Computed properties of Sr4NiPd3In4 (Pm)

This crystal was derived from SrPdIn (Pnma) by replacing 25% of the Pd by Ni in an ordered pattern.

Method
We optimised the atoms and lattice with plane-wave r2SCAN in VASP, keeping the symmetry. For comparison we relaxed it with PBEsol (VASP) and the machine-learned potential SevenNet-l3i5.

Computing times, on virtual CPUs of a shared Intel Xeon server
Method | k-points | One run
r2SCAN (VASP) | 4×7×4 | not given
r2SCAN (GPAW) | 4×7×4 | 10 min on 8 CPUs
PBEsol (VASP) | 4×7×4 | not given
SevenNet-l3i5 | n/a | under 1 s on 1 CPU
One run is the wall time to compute the 12-atom cell from scratch, at fixed geometry with those k-points, plus any analysis of its bands, orbitals and charges, which differs between methods.

The properties listed below are for a state with no moment on Ni. The density of states is a broadened average over interpolated bands, and can be 20% or more from the value at the Fermi level itself.

Structure
The crystal is monoclinic (Pm). Its primitive cell in fractional coordinates:
a, b, c = 7.592, 4.562, 8.505 Å; α, β, γ = 90°, 90.34°, 90°
Sr 0.5341 0.25 0.6783
Sr 0.4681 0.75 0.3239
Sr 0.9675 0.75 0.1783
Sr 0.03 0.25 0.8201
Ni 0.7873 0.25 0.3766
Pd 0.2201 0.75 0.623
Pd 0.7214 0.75 0.8769
Pd 0.2793 0.25 0.1238
In 0.6479 0.25 0.0722
In 0.357 0.75 0.9369
In 0.8516 0.75 0.5547
In 0.1358 0.25 0.4354

Properties
Property | r2SCAN | PBEsol | SevenNet-l3i5
Formation energy (eV/atom) | −0.608 | −0.551 | −0.556
Volume per atom (Å³) | 24.55 | 23.74 | 25.23
Density of states within 0.4 eV of E_F (states/eV per atom) | 0.54 | 0.56 | n/a

It has no band gap in r2SCAN.